Be4CdZn3Te8 (P3m1)

The starting structure is that of ZnTe (P6_3mc), with 1/2 of the Zn replaced by Be and 1/8 of the Zn replaced by Cd in one ordered arrangement.

Method
Our DFT code relaxed the cell in r2SCAN, with our DFT code's soft PAW datasets, plane waves to 500 eV, Gaussian smearing of 0.02 eV. A copy was also relaxed with PBEsol (our DFT code) and the machine-learned potential SevenNet-l3i5.

Computing times, on virtual CPUs of a shared Intel Xeon server
Method | k-points | One run
r2SCAN (our DFT code) | 7×7×1 | 2.3 min on 2 CPUs
PBEsol (our DFT code) | 7×7×1 | 1.7 min on 1 CPU
r2SCAN+D3(BJ)-ATM (our DFT code) | 7×7×1 | 43 s on 2 CPUs
DD-r2SCANH (our DFT code) | 4×4×1 | 2.7 min on 2 CPUs
HSE06 (our DFT code) | 3×3×1 | 96 s on 2 CPUs
HSE06 (VASP) | 3×3×1 | not given
SevenNet-l3i5 | n/a | under 1 s on 1 CPU
One run is the wall time to compute the 16-atom cell from scratch, at fixed geometry with those k-points, plus any analysis of its bands, orbitals and charges, which differs between methods. One run of DD-r2SCANH (our DFT code) leaves out the run for its permittivity. Semilocal runs correct the energies, forces and stresses of HSE06 (our DFT code) and HSE06 (VASP) for a coarse k-mesh, and a single run's time leaves them out.

Structure
The crystal is trigonal (P3m1). Its primitive cell in extended XYZ format, in Å:
16
Lattice="2.0893 -3.6188 0 -4.1786 0 0 0 0 -27.8593" pbc="T T T"
Be -2.089 -1.206 -0.008
Be 0 -2.413 -17.42
Be 0 -2.413 -10.583
Be 0 -2.413 -3.254
Zn 0 -2.413 -24.431
Zn -2.089 -1.206 -20.821
Zn -2.089 -1.206 -13.972
Cd -2.089 -1.206 -6.819
Te -2.089 -1.206 -25.419
Te 0 -2.413 -21.807
Te -2.089 -1.206 -18.186
Te 0 -2.413 -14.967
Te -2.089 -1.206 -11.34
Te 0 -2.413 -8.142
Te -2.089 -1.206 -4.023
Te 0 -2.413 -0.789

Be has 4 Te at 2.44 to 2.54 Å; Zn has 4 Te at 2.61 to 2.63 Å; Cd has 4 Te at 2.75 to 2.80 Å.

Stability
At 0 K, SG4 in the program VASP finds a vibration that is very soft or unstable.

Properties
Property | Method and value
Formation energy (eV/atom) | r2SCAN gives −0.461, PBEsol gives −0.323, SevenNet-l3i5 gives −0.371
Bulk modulus (GPa) | SevenNet-l3i5 gives 42
Shear modulus (GPa) | SevenNet-l3i5 gives 19